Relaxed structures: Ba3HfTi2O9

In Ba3HfTi2O9, one Ti atom in 4 was replaced by V or Ni. All runs used one cell of 30 atoms, in which the atoms and the lattice relaxed.

Ba3HfTi2O9 (P-3m1), relaxed in r2SCAN+rVV10:
{"group": "P-3m1", "cell": {"a": 5.713, "c": 7.004}, "sites": [["Ba", "1a", 0, 0, 0], ["Ba", "2d", "1/3", "2/3", 0.3282], ["Hf", "1b", 0, 0, 0.5], ["O", "3e", 0, 0.5, 0], ["O", "6i", 0.1712, 0.3425, 0.6729], ["Ti", "2d", "1/3", "2/3", 0.8368]]}

Ba3HfTi2O9 (P-3m1), relaxed in HISS:
{"group": "P-3m1", "cell": {"a": 5.693, "c": 6.983}, "sites": [["Ba", "1a", 0, 0, 0], ["Ba", "2d", "1/3", "2/3", 0.6724], ["Hf", "1b", 0, 0, 0.5], ["O", "3e", 0, 0.5, 0], ["O", "6i", 0.1717, 0.3435, 0.3264], ["Ti", "2d", "1/3", "2/3", 0.1632]]}

V substituting for Ti in Ba3HfTi2O9 (P-3m1), 1 in 4, spin-polarized, relaxed in r2SCAN (doubtful: the cell's symmetry or starting geometry may have kept it from a lower structure):
30
Lattice="5.7136 0 0 -2.8568 4.9481 0 0 0 14.0279" pbc="T T T"
Hf 0 3.299 1.147
Ba 2.857 1.649 2.343
O 0 1.59 2.353
O -1.48 4.153 2.353
O 1.48 4.153 2.353
V 0 0 3.495
O 1.413 0.816 4.617
O 4.301 0.816 4.617
Ba 0 3.299 4.627
O 2.857 3.317 4.617
Ti 2.857 1.649 5.77
Ba 0 0 6.925
O 2.857 0.046 6.918
O 1.468 2.451 6.918
O 4.245 2.451 6.918
Hf 0 3.299 8.138
Ba 2.857 1.649 9.35
O 0 1.605 9.352
O -1.467 4.146 9.352
O 1.467 4.146 9.352
Ti 0 0 10.507
O 1.428 0.825 11.652
O 4.285 0.825 11.652
Ba 0 3.299 11.655
O 2.857 3.299 11.652
Ti 2.857 1.649 12.804
Ba 0 0 13.961
O 2.857 0.042 13.953
O 1.465 2.453 13.953
O 4.248 2.453 13.953

V substituting for Ti in Ba3HfTi2O9 (P-3m1), 1 in 4, spin-polarized, relaxed in PBEsol (doubtful: the cell's symmetry or starting geometry may have kept it from a lower structure):
30
Lattice="5.681 0 0 -2.8405 4.9199 0 0 0 13.9369" pbc="T T T"
Hf 0 3.28 1.145
O 0 1.577 2.347
Ba 2.84 1.64 2.321
O -1.475 4.131 2.347
O 1.475 4.131 2.347
V 0 0 3.482
O 1.399 0.808 4.579
O 4.282 0.808 4.579
Ba 0 3.28 4.6
O 2.84 3.304 4.579
Ti 2.84 1.64 5.723
Ba 0 0 6.878
O 2.84 0.046 6.866
O 1.46 2.437 6.866
O 4.221 2.437 6.866
Hf 0 3.28 8.083
O 0 1.595 9.291
Ba 2.84 1.64 9.288
O -1.459 4.122 9.291
O 1.459 4.122 9.291
Ti 0 0 10.442
O 1.42 0.82 11.578
O 4.261 0.82 11.578
Ba 0 3.28 11.581
O 2.84 3.28 11.578
Ti 2.84 1.64 12.719
Ba 0 0 13.874
O 2.84 0.043 13.866
O 1.457 2.439 13.866
O 4.224 2.439 13.866

V substituting for Ti in Ba3HfTi2O9 (P-3m1), 1 in 4, spin-polarized, relaxed in r2SCAN+rVV10 (doubtful: the cell's symmetry or starting geometry may have kept it from a lower structure):
30
Lattice="5.6978 0 0 -2.8489 4.9344 0 0 0 13.9885" pbc="T T T"
Hf 0 3.29 1.147
O 0 1.585 2.346
Ba 2.849 1.645 2.334
O -1.476 4.142 2.346
O 1.476 4.142 2.346
V 0 0 3.491
O 1.407 0.812 4.603
O 4.29 0.812 4.603
Ba 0 3.29 4.615
O 2.849 3.309 4.603
Ti 2.849 1.645 5.753
Ba 0 0 6.911
O 2.849 0.047 6.897
O 1.465 2.444 6.897
O 4.233 2.444 6.897
Hf 0 3.29 8.117
O 0 1.6 9.324
Ba 2.849 1.645 9.321
O -1.463 4.134 9.324
O 1.463 4.134 9.324
Ti 0 0 10.482
O 1.424 0.822 11.619
O 4.274 0.822 11.619
Ba 0 3.29 11.622
O 2.849 3.29 11.619
Ti 2.849 1.645 12.769
Ba 0 0 13.927
O 2.849 0.043 13.913
O 1.462 2.446 13.913
O 4.236 2.446 13.913

V substituting for Ti in Ba3HfTi2O9 (P-3m1), 1 in 4, spin-polarized, relaxed in HSE06 (doubtful: the cell's symmetry or starting geometry may have kept it from a lower structure):
30
Lattice="5.6994 0 0 -2.8497 4.9359 0 0 0 13.9887" pbc="T T T"
Hf 0 3.291 1.15
O 0 1.587 2.346
O -1.475 4.142 2.346
O 1.475 4.142 2.346
Ba 2.85 1.645 2.354
V 0 0 3.492
O 1.411 0.815 4.6
O 4.288 0.815 4.6
Ba 0 3.291 4.612
O 2.85 3.307 4.6
Ti 2.85 1.645 5.767
Ba 0 0 6.902
O 2.85 0.052 6.891
O 1.47 2.442 6.891
O 4.23 2.442 6.891
Hf 0 3.291 8.124
O 0 1.599 9.324
Ba 2.85 1.645 9.335
O -1.465 4.136 9.324
O 1.465 4.136 9.324
Ti 0 0 10.489
O 1.422 0.821 11.615
O 4.278 0.821 11.615
Ba 0 3.291 11.623
O 2.85 3.294 11.615
Ti 2.85 1.645 12.78
Ba 0 0 13.926
O 2.85 0.047 13.904
O 1.466 2.444 13.904
O 4.234 2.444 13.904

V substituting for Ti in Ba3HfTi2O9 (P-3m1), 1 in 4, spin-polarized, relaxed in HISS (doubtful: the cell's symmetry or starting geometry may have kept it from a lower structure):
30
Lattice="5.6809 0 0 -2.8404 4.9198 0 0 0 13.9446" pbc="T T T"
Hf 0 3.28 1.141
O 0 1.58 2.344
Ba 2.84 1.64 2.338
O -1.472 4.13 2.344
O 1.472 4.13 2.344
V 0 0 3.474
O 1.409 0.813 4.589
O 4.272 0.813 4.589
Ba 0 3.28 4.598
O 2.84 3.293 4.589
Ti 2.84 1.64 5.74
Ba 0 0 6.878
O 2.84 0.053 6.872
O 1.466 2.433 6.872
O 4.215 2.433 6.872
Hf 0 3.28 8.092
O 0 1.591 9.3
Ba 2.84 1.64 9.298
O -1.462 4.124 9.3
O 1.462 4.124 9.3
Ti 0 0 10.448
O 1.419 0.819 11.582
O 4.262 0.819 11.582
Ba 0 3.28 11.586
O 2.84 3.281 11.582
Ti 2.84 1.64 12.73
Ba 0 0 13.88
O 2.84 0.048 13.863
O 1.462 2.436 13.863
O 4.219 2.436 13.863

Ni substituting for Ti in Ba3HfTi2O9 (P-3m1), 1 in 4, relaxed in r2SCAN:
30
Lattice="5.6962 0 0 -2.8481 4.933 0 0 0 13.9652" pbc="T T T"
Hf 0 3.289 1.167
O 0 1.568 2.359
Ba 2.848 1.644 2.355
O -1.49 4.149 2.359
O 1.49 4.149 2.359
Ni 0 0 3.464
O 1.4 0.808 4.583
O 4.297 0.808 4.583
Ba 0 3.289 4.583
O 2.848 3.317 4.583
Ti 2.848 1.644 5.719
Ba 0 0 6.83
O 2.848 0.054 6.875
O 1.471 2.439 6.875
O 4.225 2.439 6.875
Hf 0 3.289 8.093
O 0 1.602 9.309
Ba 2.848 1.644 9.298
O -1.461 4.132 9.309
O 1.461 4.132 9.309
Ti 0 0 10.455
O 1.428 0.824 11.609
O 4.268 0.824 11.609
Ba 0 3.289 11.616
O 2.848 3.284 11.609
Ti 2.848 1.644 12.748
Ba 0 0 13.94
O 2.848 0.032 13.909
O 1.452 2.45 13.909
O 4.244 2.45 13.909

Ni substituting for Ti in Ba3HfTi2O9 (P-3m1), 1 in 4, relaxed in PBEsol:
30
Lattice="5.6627 0 0 -2.8314 4.904 0 0 0 13.8844" pbc="T T T"
Hf 0 3.269 1.167
O 0 1.558 2.348
Ba 2.831 1.635 2.338
O -1.482 4.125 2.348
O 1.482 4.125 2.348
Ni 0 0 3.448
O 1.392 0.804 4.556
O 4.271 0.804 4.556
Ba 0 3.269 4.559
O 2.831 3.297 4.556
Ti 2.831 1.635 5.673
Ba 0 0 6.788
O 2.831 0.055 6.832
O 1.464 2.424 6.832
O 4.199 2.424 6.832
Hf 0 3.269 8.042
Ba 2.831 1.635 9.242
O 0 1.592 9.257
O -1.452 4.108 9.257
O 1.452 4.108 9.257
Ti 0 0 10.396
O 1.42 0.82 11.543
O 4.243 0.82 11.543
Ba 0 3.269 11.549
O 2.831 3.265 11.543
Ti 2.831 1.635 12.672
O 2.831 0.032 13.83
O 1.443 2.436 13.83
O 4.219 2.436 13.83
Ba 0 0 13.859

Ni substituting for Ti in Ba3HfTi2O9 (P-3m1), 1 in 4, relaxed in r2SCAN+rVV10:
30
Lattice="5.6784 0 0 -2.8392 4.9176 0 0 0 13.9232" pbc="T T T"
Hf 0 3.278 1.167
Ba 2.839 1.639 2.345
O 0 1.561 2.352
O -1.487 4.137 2.352
O 1.487 4.137 2.352
Ni 0 0 3.455
O 1.394 0.805 4.568
O 4.285 0.805 4.568
Ba 0 3.278 4.571
O 2.839 3.308 4.568
Ti 2.839 1.639 5.698
Ba 0 0 6.813
O 2.839 0.055 6.853
O 1.467 2.431 6.853
O 4.211 2.431 6.853
Hf 0 3.278 8.067
O 0 1.597 9.281
Ba 2.839 1.639 9.267
O -1.456 4.119 9.281
O 1.456 4.119 9.281
Ti 0 0 10.425
O 1.424 0.822 11.574
O 4.255 0.822 11.574
Ba 0 3.278 11.581
O 2.839 3.274 11.574
Ti 2.839 1.639 12.709
Ba 0 0 13.9
O 2.839 0.032 13.868
O 1.447 2.443 13.868
O 4.231 2.443 13.868

Ni substituting for Ti in Ba3HfTi2O9 (P-3m1), 1 in 4, relaxed in HSE06:
30
Lattice="5.6773 0 0 -2.8387 4.9167 0 0 0 13.9235" pbc="T T T"
Hf 0 3.278 1.167
O 0 1.555 2.355
Ba 2.839 1.639 2.357
O -1.492 4.139 2.355
O 1.492 4.139 2.355
Ni 0 0 3.454
O 1.389 0.802 4.564
O 4.288 0.802 4.564
Ba 0 3.278 4.57
O 2.839 3.312 4.564
Ti 2.839 1.639 5.711
Ba 0 0 6.801
O 2.839 0.059 6.847
O 1.47 2.429 6.847
O 4.207 2.429 6.847
Hf 0 3.278 8.072
O 0 1.594 9.283
Ba 2.839 1.639 9.279
O -1.458 4.12 9.283
O 1.458 4.12 9.283
Ti 0 0 10.429
O 1.422 0.821 11.573
O 4.255 0.821 11.573
Ba 0 3.278 11.582
O 2.839 3.274 11.573
Ti 2.839 1.639 12.716
Ba 0 0 13.897
O 2.839 0.036 13.864
O 1.451 2.44 13.864
O 4.227 2.44 13.864

Ni substituting for Ti in Ba3HfTi2O9 (P-3m1), 1 in 4, relaxed in HISS:
30
Lattice="5.6555 0 0 -2.8278 4.8978 0 0 0 13.8721" pbc="T T T"
Hf 0 3.265 1.167
Ba 2.828 1.633 2.343
O 0 1.543 2.352
O -1.492 4.127 2.352
O 1.492 4.127 2.352
Ni 0 0 3.442
O 1.38 0.797 4.543
O 4.275 0.797 4.543
O 2.828 3.304 4.543
Ba 0 3.265 4.555
Ti 2.828 1.633 5.684
Ba 0 0 6.78
O 2.828 0.06 6.818
O 1.466 2.419 6.818
O 4.19 2.419 6.818
Hf 0 3.265 8.04
O 0 1.586 9.249
Ba 2.828 1.633 9.242
O -1.454 4.105 9.249
O 1.454 4.105 9.249
Ti 0 0 10.391
O 1.417 0.818 11.531
O 4.239 0.818 11.531
Ba 0 3.265 11.54
O 2.828 3.262 11.531
Ti 2.828 1.633 12.67
Ba 0 0 13.845
O 2.828 0.037 13.815
O 1.446 2.43 13.815
O 4.209 2.43 13.815
